Trigonal Y3Co7Pd2 from first principles

Y3Co7Pd2 was built from Y3Co7Ni2 (R-3m) by replacing Ni by Pd.

Method
The DFT code relaxed the cell in PBEsol, with the DFT code's soft PAW datasets, plane waves to 420 eV, Gaussian smearing of 0.1 eV. A copy was also relaxed with the hybrid HSE06 and the machine-learned potential SevenNet-0.

Computing times, on virtual CPUs of a shared AMD EPYC server
Method | k-points | One run
PBEsol | 8×8×8 | 90 s on 2 CPUs
HSE06 | 8×8×8 | 2.5 min on 16 CPUs
SevenNet-0 | n/a | under 1 s on 1 CPU
PBEsol+DMFT (w2dynamics) | 8×8×8 | not given
One run is the wall time to compute the 12-atom cell from scratch, at fixed geometry with those k-points, plus any analysis of its bands, orbitals and charges, which differs between methods. DMFT's k-points and times are for primitive cells, which can have fewer atoms, and one run covers its bands and all the iterations of its loop.

HSE06 tends to make a metal's bands too wide and its moments too large, so a GGA is often nearer to measurement. The density of states is a broadened average over interpolated bands, and can be 20% or more from the value at the Fermi level itself. Bulk Y3Co7Pd2 was computed with parallel spins. At its relaxed geometry under PBEsol, the lower of two antiparallel starts ends within 15 meV per magnetic atom, so the true order is left open.

Properties
Property | PBEsol | HSE06 | SevenNet-0
Formation energy (eV/atom) | −0.251 | n/a | −0.277
Spin moment per atom (μB) | 0.67 | 1.02 | n/a
Volume per atom (Å³) | 14.71 | n/a | 15.00
Bulk modulus (GPa) | 146 | n/a | 117
Density of states within 0.4 eV of E_F (states/eV per atom) | 1.17 | 0.37 | n/a
Shear modulus (GPa) | 43 | n/a | 38
Debye temperature from elasticity (K) | 311 | n/a | 291

It has no band gap in PBEsol, and the states at the Fermi level are mainly Co d. It has none in HSE06 either. Dynamical mean-field theory (PBEsol+DMFT in w2dynamics; U = 7.3 eV and J = 0.88 eV on Co d; U = 5.1 eV and J = 0.7 eV on Pd d) describes the paramagnet at 600 K. Such results depend on U and J. The paramagnet is a Fermi liquid. It has a mass enhancement of 1.9 and no large unscreened d moment.

Stability
At 0 K, SevenNet-0 finds no imaginary vibration in a supercell of 48 atoms.

Structure
The crystal is trigonal (R-3m). Its primitive cell in fractional coordinates:
a, b, c = 4.945, 4.945, 8.813 Å; α, β, γ = 90°, 106.29°, 120°
Co 0 0.5 0.5
Co 0.3288 0.4136 0.7425
Co 0.6712 0.5864 0.2575
Co 0.3288 0.9152 0.7425
Co 0.6712 0.0848 0.2575
Co 0.8273 0.4136 0.7425
Co 0.1727 0.5864 0.2575
Pd 0.667 0.3335 0.0005
Pd 0.333 0.6665 0.9995
Y 0 0 0
Y 0.2793 0.1397 0.419
Y 0.7207 0.8603 0.581